Trigonal Na2AgRhCl6 from first principles

This crystal was modelled from Na2LiRhCl6 (R3) by replacing Li by Ag.

HSE06: hybrid DFT (our DFT code), gave the structure
r2SCAN: meta-GGA DFT (our DFT code), relaxed for itself
PET-OMat-S+D3(BJ): machine-learned potential, relaxed for itself
r2SCAN+D3(BJ): meta-GGA DFT (our DFT code), relaxed for itself

Computing times, on virtual CPUs of a shared AMD EPYC server
Method | k-points | One run
HSE06 (our DFT code) | 3×3×3 | 70 s on 1 CPU
r2SCAN (our DFT code) | 5×5×5 | 81 s on 1 CPU
r2SCAN+D3(BJ) (our DFT code) | 5×5×5 | 54 s on 1 CPU
mBEEF (VASP) | 5×5×5 | not given
DD-r2SCANH (our DFT code) | 3×3×3 | 63 s on 2 CPUs
HSE06+BSE (VASP) | 5×5×5 | not given
PET-OMat-S+D3(BJ) | n/a | under 1 s on 1 CPU
One run is the wall time to compute the 10-atom cell from scratch, at fixed geometry with those k-points, plus any analysis of its bands, orbitals and charges, which differs between methods. One run of DD-r2SCANH (our DFT code) leaves out the run for its permittivity. Semilocal runs correct the energies, forces and stresses of HSE06 (our DFT code) for a coarse k-mesh, and a single run's time leaves them out. The time of a method with +BSE in its name includes its semilocal bands and screening, but not the run whose gap it borrows.

The HSE06 k-mesh is coarse, which can put its gap about 0.05 eV off.

Property | HSE06 | r2SCAN | PET-OMat-S+D3(BJ) | r2SCAN+D3(BJ)
Band gap (eV) | 3.52 | 2.09 | n/a | 2.09
Formation energy (eV/atom) | −1.250 | −1.304 | −1.288 | −1.333
Volume per atom (Å³) | 25.54 | 24.76 | 23.40 | 23.75
Bulk modulus (GPa) | n/a | n/a | 23 | n/a
Shear modulus (GPa) | n/a | n/a | 8 | n/a
Debye temperature from elasticity (K) | n/a | n/a | 183 | n/a
Highest TO phonon at Γ (cm⁻¹) | 317 | 309 | 312 | n/a

In HSE06 the gap is nearly direct. The hybrid DD-r2SCANH in our DFT code disagrees on the band gap, giving 4.96 eV. Excitons were added by the Bethe-Salpeter equation (HSE06+BSE, in VASP), on r2SCAN bands moved rigidly to the gap of HSE06. In tests, such excitons' binding energies lay 10 to 90% above those of published calculations. The ions are held still. In a polar crystal their screening weakens the real binding, at times severalfold if it is well under 1 eV. In HSE06+BSE, the lowest direct exciton's binding energy is 2.78 eV. The binding energy counts from the smallest direct gap, and that exciton is dark or weak.

At 0 K, HSE06 finds no imaginary vibration at the zone centre.

data_Na2AgRhCl6
_symmetry_space_group_name_H-M 'R3'
_symmetry_Int_Tables_number 146
_cell_length_a 6.722
_cell_length_b 6.722
_cell_length_c 19.579
_cell_angle_alpha 90
_cell_angle_beta 90
_cell_angle_gamma 120
loop_
_atom_site_label
_atom_site_fract_x
_atom_site_fract_y
_atom_site_fract_z
Ag1 0 0 0.1837
Na1 0 0 0.0048
Na2 0 0 0.486
Cl1 0.6514 0.0453 0.2293
Cl2 0.3703 0.0534 0.0901
Rh1 0 0 0.8247